Trigonal TiNb3WC5 from first principles

This crystal was derived from HfNb3WC5 (R3m; itself made from NbC by substitution) by replacing Hf by Ti.

We optimised the atoms and lattice with plane-wave PBEsol in VASP, keeping the symmetry. For comparison we relaxed it with the machine-learned potential PET-MAD-S 1.6.

Computing times, on virtual CPUs of a shared server
Method | k-points | One run
PBEsol (VASP) | 12×12×12 | 2.3 min on 8 CPUs
r2SCAN (VASP) | 12×12×12 | 5.8 min on 8 CPUs
PET-MAD-S 1.6 | n/a | under 1 s on 1 CPU
One run is the wall time to compute the 10-atom cell from scratch, at fixed geometry with those k-points, plus any analysis of its bands, orbitals and charges, which differs between methods.

The density of states is a broadened average over interpolated bands, and can be 20% or more from the value at the Fermi level itself. The formation energy's elemental references include diamond-cubic C.

data_TiNb3WC5
_symmetry_space_group_name_H-M 'R3m'
_symmetry_Int_Tables_number 160
_cell_length_a 3.113
_cell_length_b 3.113
_cell_length_c 38.017
_cell_angle_alpha 90
_cell_angle_beta 90
_cell_angle_gamma 120
loop_
_atom_site_label
_atom_site_fract_x
_atom_site_fract_y
_atom_site_fract_z
C1 0 0 0.3
C2 0 0 0.8986
C3 0 0 0.5006
C4 0 0 0.0992
C5 0 0 0.7015
Nb1 0 0 0.0003
Nb2 0 0 0.5991
Nb3 0 0 0.8003
Ti1 0 0 0.1998
W1 0 0 0.4005

Method | Formation energy (eV/atom) | Volume per atom (Å³) | Bulk modulus (GPa) | Density of states at E_F (states/eV per atom)
PBEsol | −0.554 | 10.63 | n/a | 0.35
PET-MAD-S 1.6 | −0.600 | 10.89 | 264 | n/a

It has no band gap in PBEsol.

At 0 K, PET-MAD-S 1.6 finds it unstable, with imaginary vibration in a supercell of 40 atoms (down to 139i cm⁻¹).